Relaxed structures: NbC

Films of NbC with (110) faces were cut to different thicknesses. Each has the bulk's composition, and bare surfaces. The in-plane lattice was held at the bulk's, and all atoms relaxed.

The (110) surface of NbC (Fm-3m), 6.3 Å film, relaxed in PBEsol:
8
Lattice="3.1465 0 0 0 4.4499 0 0 0 17.7179" pbc="T T F"
C 1.573 0 6.512
Nb 1.573 2.225 6.677
Nb 0 0 8.001
C 0 2.225 8.032
C 1.573 0 9.685
Nb 1.573 2.225 9.717
Nb 0 0 11.041
C 0 2.225 11.206

The (110) surface of NbC (Fm-3m), 7.9 Å film, relaxed in PBEsol:
10
Lattice="3.1465 0 0 0 4.4499 0 0 0 19.2906" pbc="T T F"
C 1.573 0 6.5
Nb 1.573 2.225 6.7
Nb 0 0 7.993
C 0 2.225 8.053
C 1.573 0 9.645
Nb 1.573 2.225 9.645
C 0 2.225 11.237
Nb 0 0 11.297
Nb 1.573 2.225 12.59
C 1.573 0 12.79

The (110) surface of NbC (Fm-3m), 9.4 Å film, relaxed in PBEsol:
12
Lattice="3.1465 0 0 0 4.4499 0 0 0 20.8632" pbc="T T F"
C 1.573 0 6.5
Nb 1.573 2.225 6.682
Nb 0 0 7.994
C 0 2.225 8.043
Nb 1.573 2.225 9.622
C 1.573 0 9.657
Nb 0 0 11.241
C 0 2.225 11.207
C 1.573 0 12.82
Nb 1.573 2.225 12.869
Nb 0 0 14.181
C 0 2.225 14.363

The (110) surface of NbC (Fm-3m), 11.0 Å film, relaxed in PBEsol:
14
Lattice="3.1465 0 0 0 4.4499 0 0 0 22.4359" pbc="T T F"
C 1.573 0 6.494
Nb 1.573 2.225 6.68
Nb 0 0 8.011
C 0 2.225 8.046
Nb 1.573 2.225 9.625
C 1.573 0 9.654
Nb 0 0 11.218
C 0 2.225 11.218
C 1.573 0 12.782
Nb 1.573 2.225 12.811
Nb 0 0 14.425
C 0 2.225 14.39
Nb 1.573 2.225 15.756
C 1.573 0 15.942
